Relaxed structures: ZnS

A uniaxial stress strained ZnS along [11-20]. Positive strain is tensile. The atoms and the rest of the lattice relaxed, so that the only stress is the imposed one.

ZnS (R3m), -1.2% uniaxial strain along [11-20], relaxed in PBEsol (VASP):
{"group": "Cm", "cell": {"a": 6.591, "b": 3.741, "c": 15.678, "beta": 97.97}, "sites": [["S", "2a", 0.0209, 0.5, 0.5498], ["S", "2a", 0.0484, 0, 0.1497], ["S", "2a", 0.2837, 0.5, 0.3495], ["S", "2a", 0.3121, 0, 0.9499], ["S", "2a", 0.4171, 0.5, 0.7496], ["Zn", "2a", 0.2341, 0.5, 0.2002], ["Zn", "2a", 0.2649, 0, 0.8003], ["Zn", "2a", 0.3686, 0.5, 0.6004], ["Zn", "2a", 0.4693, 0, 0.4002], ["Zn", "2a", 0.4976, 0.5, 0.0004]]}

ZnS (R3m), -1.2% uniaxial strain along [11-20], relaxed in PBE (SIESTA):
{"group": "Cm", "cell": {"a": 6.754, "b": 3.834, "c": 16.047, "beta": 97.99}, "sites": [["S", "2a", 0.0212, 0.5, 0.5499], ["S", "2a", 0.0477, 0, 0.1497], ["S", "2a", 0.2835, 0.5, 0.3497], ["S", "2a", 0.3123, 0, 0.95], ["S", "2a", 0.4175, 0.5, 0.7497], ["Zn", "2a", 0.2332, 0.5, 0.2001], ["Zn", "2a", 0.2654, 0, 0.8004], ["Zn", "2a", 0.3689, 0.5, 0.6001], ["Zn", "2a", 0.4691, 0, 0.4003], ["Zn", "2a", 0.4978, 0.5, 0.0002]]}

ZnS (R3m), -2.4% uniaxial strain along [11-20], relaxed in PBEsol (VASP):
{"group": "Cm", "cell": {"a": 6.622, "b": 3.696, "c": 15.711, "beta": 97.91}, "sites": [["S", "2a", 0.025, 0.5, 0.5496], ["S", "2a", 0.0467, 0, 0.1495], ["S", "2a", 0.2847, 0.5, 0.3493], ["S", "2a", 0.3074, 0, 0.9497], ["S", "2a", 0.4172, 0.5, 0.7494], ["Zn", "2a", 0.2347, 0.5, 0.2004], ["Zn", "2a", 0.2626, 0, 0.8005], ["Zn", "2a", 0.3704, 0.5, 0.6006], ["Zn", "2a", 0.4726, 0, 0.4004], ["Zn", "2a", 0.4953, 0.5, 0.0006]]}

ZnS (R3m), -2.4% uniaxial strain along [11-20], relaxed in PBE (SIESTA):
{"group": "Cm", "cell": {"a": 6.785, "b": 3.787, "c": 16.077, "beta": 97.94}, "sites": [["S", "2a", 0.0249, 0.5, 0.5497], ["S", "2a", 0.0463, 0, 0.1495], ["S", "2a", 0.284, 0.5, 0.3495], ["S", "2a", 0.3082, 0, 0.9498], ["S", "2a", 0.4178, 0.5, 0.7495], ["Zn", "2a", 0.234, 0.5, 0.2003], ["Zn", "2a", 0.2636, 0, 0.8006], ["Zn", "2a", 0.3704, 0.5, 0.6003], ["Zn", "2a", 0.4717, 0, 0.4006], ["Zn", "2a", 0.4958, 0.5, 0.0003]]}

ZnS (R3m), -3.6% uniaxial strain along [11-20], relaxed in PBEsol (VASP):
{"group": "Cm", "cell": {"a": 6.654, "b": 3.651, "c": 15.744, "beta": 97.87}, "sites": [["S", "2a", 0.0291, 0.5, 0.5493], ["S", "2a", 0.0447, 0, 0.1493], ["S", "2a", 0.2853, 0.5, 0.3491], ["S", "2a", 0.3031, 0, 0.9494], ["S", "2a", 0.4176, 0.5, 0.7492], ["Zn", "2a", 0.2351, 0.5, 0.2007], ["Zn", "2a", 0.2608, 0, 0.8008], ["Zn", "2a", 0.3721, 0.5, 0.6008], ["Zn", "2a", 0.4756, 0, 0.4007], ["Zn", "2a", 0.4933, 0.5, 0.0009]]}

ZnS (R3m), -3.6% uniaxial strain along [11-20], relaxed in PBE (SIESTA):
{"group": "Cm", "cell": {"a": 6.814, "b": 3.741, "c": 16.111, "beta": 97.89}, "sites": [["S", "2a", 0.0283, 0.5, 0.5495], ["S", "2a", 0.0448, 0, 0.1493], ["S", "2a", 0.2847, 0.5, 0.3493], ["S", "2a", 0.3043, 0, 0.9495], ["S", "2a", 0.4181, 0.5, 0.7493], ["Zn", "2a", 0.2347, 0.5, 0.2005], ["Zn", "2a", 0.2617, 0, 0.8008], ["Zn", "2a", 0.3716, 0.5, 0.6005], ["Zn", "2a", 0.4746, 0, 0.4008], ["Zn", "2a", 0.4941, 0.5, 0.0005]]}

ZnS (R3m), -3.6% uniaxial strain along [11-20], other dimensions held, relaxed in PBEsol (VASP):
{"group": "Cm", "cell": {"a": 6.559, "b": 3.651, "c": 15.645, "beta": 98.03}, "sites": [["S", "2a", 0.0259, 0.5, 0.5493], ["S", "2a", 0.0457, 0, 0.1492], ["S", "2a", 0.2847, 0.5, 0.349], ["S", "2a", 0.3062, 0, 0.9494], ["S", "2a", 0.4171, 0.5, 0.7491], ["Zn", "2a", 0.2347, 0.5, 0.2007], ["Zn", "2a", 0.2623, 0, 0.8008], ["Zn", "2a", 0.3711, 0.5, 0.6009], ["Zn", "2a", 0.4737, 0, 0.4007], ["Zn", "2a", 0.4952, 0.5, 0.0009]]}

ZnS (R3m), -3.6% uniaxial strain along [11-20], other dimensions held, relaxed in PBE (SIESTA):
{"group": "Cm", "cell": {"a": 6.721, "b": 3.741, "c": 16.016, "beta": 98.04}, "sites": [["S", "2a", 0.0258, 0.5, 0.5494], ["S", "2a", 0.0456, 0, 0.1493], ["S", "2a", 0.2837, 0.5, 0.3492], ["S", "2a", 0.3068, 0, 0.9495], ["S", "2a", 0.4179, 0.5, 0.7492], ["Zn", "2a", 0.2342, 0.5, 0.2006], ["Zn", "2a", 0.2636, 0, 0.8007], ["Zn", "2a", 0.3713, 0.5, 0.6006], ["Zn", "2a", 0.4723, 0, 0.4007], ["Zn", "2a", 0.4954, 0.5, 0.0008]]}
